NaGdCu2F8 (I422)

The starting structure is Materials Project mp-1210079.

Method
VASP relaxed the atoms and the lattice in PBE+U, with PBE PAW potentials (F, Na_pv, Cu, Gd), a 520 eV cutoff, Gaussian smearing of 0.05 eV, U = 6 eV on Gd f and 6×6×6 k-points along the computed cell's own vectors. The spins are collinear and spin–orbit coupling is left out, so no moment has an orbital part. An atom's moment is the part within a sphere round it, so the atoms' moments needn't add up to the cell's. In a test, a search of spin orders like the one below ended with antiparallel spins for three in four known antiferromagnets, and with parallel ones for seven in eight ferromagnets.

Computing times, on virtual CPUs of a shared server
Method | k-points | Work | Runs | Total CPU time
PBE+U (VASP) | 6×6×6 | 1 cell of 12 atoms, relaxed | 5 | 9.7 h
A total includes any relaxation, mostly from another method's geometry, and further runs for band edges, spin states, other properties or references, whose cells and meshes can differ.

The PBE+U formation energy is against the pure elements, each relaxed by the same method. It includes the fitted corrections of Wang et al. (2021) that the Materials Project uses: −0.462 eV for each F. In a test on known compounds, such values lay typically 0.05 eV per atom from measured enthalpies, and over 0.18 in one case of ten. It doesn't show whether the crystal is stable against other compounds.

Results
Net spin moment of the 12-atom cell: PBE+U gives 9.00 μB
Formation energy: PBE+U gives −2.908 eV/atom
Volume: PBE+U gives 13.28 Å³ per atom

In PBE+U the state given has parallel spins, and a gap at the computed k-points. Its spins started with sizes of 1 μB on Cu and 7 μB on Gd. The crystal was first relaxed from a start with parallel spins, and two other patterns of signs were then tried at that geometry. The first state is the one given. The nearest other had antiparallel spins that cancel, and lay within 1 meV per atom of Cu or Gd of it, above or below. So small a difference leaves the true order open. The relaxation kept the symmetry of the atoms and their starting spins. Any distortions of under 0.02 Å were then averaged out.

Structure
The crystal is tetragonal (I422). Its 12-atom cell in extended XYZ format, in Å:
12
Lattice="-2.7614 2.7614 5.2256 2.7614 -2.7614 5.2256 2.7614 2.7614 -5.2256" pbc="T T T"
F 0.919 1.732 1.275
F 1.842 1.029 6.5
F 3.791 0.919 1.275
F 1.842 -1.029 3.951
F -1.029 1.842 6.5
F 0.919 3.791 -1.275
F 1.732 0.919 -1.275
F 1.029 1.842 3.951
Na 0 0 5.226
Cu 0 2.761 2.613
Cu 2.761 0 2.613
Gd 0 0 0

Spin moments in μB, in the same order of atoms:
PBE+U: 0.06 0.06 0.06 0.06 0.06 0.06 0.06 0.06 0.00 0.70 0.70 6.85